Hexagonal Nd3Mn8Sn4 from first principles

The starting structure is that of Ca3Cu8Sn4 (P63mc), with Ca replaced by Nd, and Cu replaced by Mn.

VASP relaxed the atoms and the lattice in PBE, with PBE PAW potentials (Mn_pv, Sn_d, Nd_3), a 520 eV cutoff, Gaussian smearing of 0.1 eV and 3×3×4 k-points along the computed cell's own vectors. The spins are collinear and spin–orbit coupling is left out, so no moment has an orbital part. An atom's moment is the part within a sphere round it, so the atoms' moments needn't add up to the cell's. In a test, such moments on V to Ni lay typically 0.2 to 0.4 μB from measured ordered moments.

Computing times, on virtual CPUs of a shared server
Method | k-points | Work | Runs | Total CPU time
PBE (VASP) | 3×3×4 | 1 cell of 30 atoms, relaxed | 5 | 9.2 h
A total includes any relaxation, mostly from another method's geometry, and further runs for band edges, spin states, other properties or references, whose cells and meshes can differ.

The 4f electrons of Nd are frozen in the core, as in Nd³⁺, so no computed moment includes theirs. By Hund's rules the free ion has 3.27 μB, from spin and orbit together, and a crystal's field can lower that. The PBE formation energy is against the pure elements, each relaxed by the same method, and has no fitted corrections. In a test on known compounds, such values lay typically 0.05 eV per atom from measured enthalpies, and over 0.18 in one case of ten. It doesn't show whether the crystal is stable against other compounds.

The crystal is hexagonal (P63mc). Its 30-atom cell in JSON:
{"lattice_angstrom": [[9.237, 0.0, 0.0], [-4.6185, 7.9995, 0.0], [0.0, 0.0, 7.8124]], "species": ["Mn", "Mn", "Mn", "Mn", "Mn", "Mn", "Mn", "Mn", "Mn", "Mn", "Mn", "Mn", "Mn", "Mn", "Mn", "Mn", "Sn", "Sn", "Sn", "Sn", "Sn", "Sn", "Sn", "Sn", "Nd", "Nd", "Nd", "Nd", "Nd", "Nd"], "fractional": [[0.9072, 0.0928, 0.9765], [0.0, 0.0, 0.22], [0.8423, 0.1577, 0.6554], [0.8144, 0.9072, 0.4765], [0.1577, 0.3155, 0.1554], [0.8423, 0.6845, 0.6554], [0.0928, 0.9072, 0.4765], [0.3155, 0.1577, 0.6554], [0.0, 0.0, 0.72], [0.6667, 0.3333, 0.3362], [0.6845, 0.8423, 0.1554], [0.0928, 0.1856, 0.4765], [0.1856, 0.0928, 0.9765], [0.9072, 0.8144, 0.9765], [0.1577, 0.8423, 0.1554], [0.3333, 0.6667, 0.8362], [0.6667, 0.3333, 0.69], [0.3368, 0.1684, 0.2911], [0.8316, 0.1684, 0.2911], [0.1684, 0.8316, 0.7911], [0.6632, 0.8316, 0.7911], [0.3333, 0.6667, 0.19], [0.8316, 0.6632, 0.2911], [0.1684, 0.3368, 0.7911], [0.5272, 0.0545, 0.9976], [0.4728, 0.5272, 0.4976], [0.0545, 0.5272, 0.4976], [0.5272, 0.4728, 0.9976], [0.9455, 0.4728, 0.9976], [0.4728, 0.9455, 0.4976]]}

Spin moments in μB, without the 4f electrons of Nd, in the same order of atoms:
PBE: 2.03 −1.71 2.71 2.03 2.71 2.71 2.03 2.71 −1.71 3.27 2.71 2.03 2.03 2.03 2.71 3.27 −0.09 −0.10 −0.10 −0.10 −0.10 −0.09 −0.10 −0.10 −0.16 −0.16 −0.16 −0.16 −0.16 −0.16

Net spin moment of the 30-atom cell, without the 4f electrons of Nd: PBE gives 30.04 μB
Formation energy: PBE gives −0.155 eV/atom
Volume: PBE gives 19.24 Å³ per atom

In PBE the state given has antiparallel spins that don't cancel, and no gap or one of under 0.1 eV. Its spins started with sizes of 4 μB on Mn. The crystal was relaxed from a start with parallel spins. No other order was tried, so the true one is left open. The relaxation kept the symmetry of the atoms and their starting spins. Any distortions of under 0.02 Å were then averaged out.